LiBrI6 (R-3m)

This crystal was derived from CsBrCl6 (C2/m) by replacing Cl by I, then replacing Cs by K, then replacing K by Li.

The geometry is from PBEsol (GPAW, 500 eV cutoff) under symmetry constraints. Single-point runs followed with the hybrid HSE06 (VASP) and r2SCAN (Quantum ESPRESSO).

Computing times, on virtual CPUs of a shared AMD EPYC server
Method | k-points | One run
PBEsol (GPAW) | 4×4×4 | 82 s on 2 CPUs
r2SCAN (Quantum ESPRESSO) | 4×4×4 | not given
DD-RSH-CAM (VASP) | 2×2×2 | not given
HSE06 (VASP) | 2×2×2 | not given
One run is the wall time to compute the 8-atom cell from scratch, at fixed geometry with those k-points, plus any analysis of its bands, orbitals and charges, which differs between methods. One run of DD-RSH-CAM (VASP) leaves out the run for its permittivity. Semilocal runs correct the energies, forces and stresses of HSE06 (VASP) for a coarse k-mesh, and a single run's time leaves them out.

A machine-learned potential finds that this structure, once disturbed, distorts and gains at least 37 meV per atom. Spin-orbit coupling is left out of the properties listed below, though the crystal holds I. The formation energy's elemental references include the Br2 molecule and the I2 molecule. The HSE06 k-mesh is coarse, which can put its gap about 0.05 eV off.

The crystal is trigonal (R-3m). Its primitive cell in extended XYZ format, in Å:
8
Lattice="4.3529 -6.2127 -0.8912 4.3529 6.2127 -0.8912 -2.8839 0 7.0727" pbc="T T T"
I -0.112 0 3.188
I 5.933 0 2.102
I 3.477 -2.109 4.805
I 2.344 2.109 0.485
I 2.344 -2.109 0.485
I 3.477 2.109 4.805
Br 2.911 0 2.645
Li 0 0 0

Property | Method and value
Band gap (eV) | PBEsol gives 0.74, HSE06 gives 1.86, r2SCAN gives 1.09
Formation energy (eV/atom) | PBEsol gives −0.552
Volume per atom (Å³) | PBEsol gives 43.82
Bulk modulus (GPa) | PBEsol gives 16
Harmonic-mean electron mass (m_e) | PBEsol gives 0.172, HSE06 gives 0.193, r2SCAN gives 0.184

In PBEsol the gap is indirect; the valence edge is mainly I p; the conduction edge is mainly I p. Local-orbital LDA in the program SIESTA has no result, as it relaxes the parent to another structure. r2SCAN in the program VASP has no result, as it relaxes the parent to another structure.

At 0 K, PBEsol finds it unstable, with imaginary vibration at the zone centre (down to 30i cm⁻¹).